Relaxed structures: Cu2HgSnSe2S2

Biaxial strain was applied to Cu2HgSnSe2S2 in the (001) plane. Positive strain is tensile. Indices refer to the conventional cell of the ordered crystal (Fmm2). On the tetragonal axes of the simpler crystal in which Se and S aren't told apart, (001) is of the type {001}. The atoms and the rest of the lattice relaxed, so that the only stress is the imposed one.

Cu2HgSnSe2S2 (Fmm2), -1.6% biaxial strain in the (001) plane, relaxed in r2SCAN (VASP):
{"group": "Fmm2", "cell": {"a": 7.959, "b": 7.969, "c": 11.464}, "sites": [["Cu", "8b", 0.25, 0.25, 0.2397], ["Hg", "4a", 0, 0, 0.0085], ["S", "8d", 0.2386, 0, 0.6425], ["Se", "8c", 0, 0.2438, 0.3607], ["Sn", "4a", 0, 0, 0.5057]]}

Cu2HgSnSe2S2 (Fmm2), -1.6% biaxial strain in the (001) plane, relaxed in PBEsol (GPAW):
{"group": "Fmm2", "cell": {"a": 7.904, "b": 7.909, "c": 11.424}, "sites": [["Cu", "8b", 0.25, 0.25, 0.24], ["Hg", "4a", 0, 0, 0.0092], ["S", "8d", 0.2402, 0, 0.6433], ["Se", "8c", 0, 0.2459, 0.3594], ["Sn", "4a", 0, 0, 0.5052]]}

Cu2HgSnSe2S2 (Fmm2), -0.8% biaxial strain in the (001) plane, relaxed in r2SCAN (VASP):
{"group": "Fmm2", "cell": {"a": 8.024, "b": 8.034, "c": 11.345}, "sites": [["Cu", "8b", 0.25, 0.25, 0.2396], ["Hg", "4a", 0, 0, 0.0082], ["S", "8d", 0.2385, 0, 0.6428], ["Se", "8c", 0, 0.2434, 0.3605], ["Sn", "4a", 0, 0, 0.506]]}

Cu2HgSnSe2S2 (Fmm2), -0.8% biaxial strain in the (001) plane, relaxed in PBEsol (GPAW):
{"group": "Fmm2", "cell": {"a": 7.968, "b": 7.974, "c": 11.304}, "sites": [["Cu", "8b", 0.25, 0.25, 0.2399], ["Hg", "4a", 0, 0, 0.0091], ["S", "8d", 0.2401, 0, 0.6437], ["Se", "8c", 0, 0.2456, 0.3591], ["Sn", "4a", 0, 0, 0.5054]]}

Cu2HgSnSe2S2 (Fmm2), +0.8% biaxial strain in the (001) plane, relaxed in r2SCAN (VASP):
{"group": "Fmm2", "cell": {"a": 8.153, "b": 8.164, "c": 11.107}, "sites": [["Cu", "8b", 0.25, 0.25, 0.2397], ["Hg", "4a", 0, 0, 0.0075], ["S", "8d", 0.2382, 0, 0.6434], ["Se", "8c", 0, 0.2427, 0.3599], ["Sn", "4a", 0, 0, 0.5065]]}

Cu2HgSnSe2S2 (Fmm2), +0.8% biaxial strain in the (001) plane, relaxed in PBEsol (GPAW):
{"group": "Fmm2", "cell": {"a": 8.096, "b": 8.102, "c": 11.059}, "sites": [["Cu", "8b", 0.25, 0.25, 0.2398], ["Hg", "4a", 0, 0, 0.0087], ["S", "8d", 0.24, 0, 0.6444], ["Se", "8c", 0, 0.2449, 0.3585], ["Sn", "4a", 0, 0, 0.5059]]}

Cu2HgSnSe2S2 (Fmm2), +1.6% biaxial strain in the (001) plane, relaxed in r2SCAN (VASP):
{"group": "Fmm2", "cell": {"a": 8.218, "b": 8.228, "c": 10.987}, "sites": [["Cu", "8b", 0.25, 0.25, 0.2397], ["Hg", "4a", 0, 0, 0.0072], ["S", "8d", 0.238, 0, 0.6437], ["Se", "8c", 0, 0.2424, 0.3596], ["Sn", "4a", 0, 0, 0.5068]]}

Cu2HgSnSe2S2 (Fmm2), +1.6% biaxial strain in the (001) plane, relaxed in PBEsol (GPAW):
{"group": "Fmm2", "cell": {"a": 8.161, "b": 8.167, "c": 10.935}, "sites": [["Cu", "8b", 0.25, 0.25, 0.2602], ["Hg", "4a", 0, 0, 0.9914], ["S", "8d", 0.2398, 0, 0.3553], ["Se", "8c", 0, 0.2447, 0.6418], ["Sn", "4a", 0, 0, 0.4939]]}

Cu2HgSnSe2S2 (Fmm2), +1.6% biaxial strain in the (001) plane, other dimensions held, relaxed in r2SCAN (VASP):
{"group": "Fmm2", "cell": {"a": 8.218, "b": 8.228, "c": 11.227}, "sites": [["Cu", "8b", 0.25, 0.25, 0.2397], ["Hg", "4a", 0, 0, 0.0066], ["S", "8d", 0.238, 0, 0.643], ["Se", "8c", 0, 0.2419, 0.3605], ["Sn", "4a", 0, 0, 0.507]]}

Cu2HgSnSe2S2 (Fmm2), +1.6% biaxial strain in the (001) plane, other dimensions held, relaxed in PBEsol (GPAW):
{"group": "Fmm2", "cell": {"a": 8.161, "b": 8.167, "c": 11.181}, "sites": [["Cu", "8b", 0.25, 0.25, 0.2601], ["Hg", "4a", 0, 0, 0.9921], ["S", "8d", 0.2398, 0, 0.356], ["Se", "8c", 0, 0.2443, 0.641], ["Sn", "4a", 0, 0, 0.4938]]}
